Relaxed structures: Ti2Co3Ir

In Ti2Co3Ir, every Ti atom was replaced by Nb or Ta. Each began in the structure of Ti2Co3Ir, and the atoms and the lattice relaxed within its symmetry.

Ti2Co3Ir (R-3m), unstable to distortion according to a learned potential, relaxed in MS-B86bl (VASP):
{"group": "R-3m", "cell": {"a": 4.695, "c": 12.076}, "sites": [["Co", "9d", 0, 0.5, 0.5], ["Ir", "3a", 0, 0, 0], ["Ti", "6c", 0, 0, 0.3787]]}

Nb2Co3Ir (R-3m), unstable to distortion according to a learned potential, relaxed in PBEsol (VASP):
{"group": "R-3m", "cell": {"a": 4.736, "c": 12.13}, "sites": [["Co", "9d", 0, 0.5, 0.5], ["Ir", "3a", 0, 0, 0], ["Nb", "6c", 0, 0, 0.3806]]}

Nb2Co3Ir (R-3m), unstable to distortion according to a learned potential, relaxed in MS-B86bl (VASP):
{"group": "R-3m", "cell": {"a": 4.753, "c": 12.147}, "sites": [["Co", "9d", 0, 0.5, 0.5], ["Ir", "3a", 0, 0, 0], ["Nb", "6c", 0, 0, 0.3807]]}

Ta2Co3Ir (R-3m), spin-polarized, unstable to distortion according to a learned potential, relaxed in PBEsol (VASP):
{"group": "R-3m", "cell": {"a": 4.726, "c": 12.197}, "sites": [["Co", "9d", 0, 0.5, 0.5], ["Ir", "3a", 0, 0, 0], ["Ta", "6c", 0, 0, 0.3818]]}

Ta2Co3Ir (R-3m), spin-polarized, unstable to distortion according to a learned potential, relaxed in MS-B86bl (VASP) (doubtful):
{"group": "R-3m", "cell": {"a": 4.705, "c": 12.6}, "sites": [["Co", "9d", 0, 0.5, 0.5], ["Ir", "3a", 0, 0, 0], ["Ta", "6c", 0, 0, 0.3857]]}
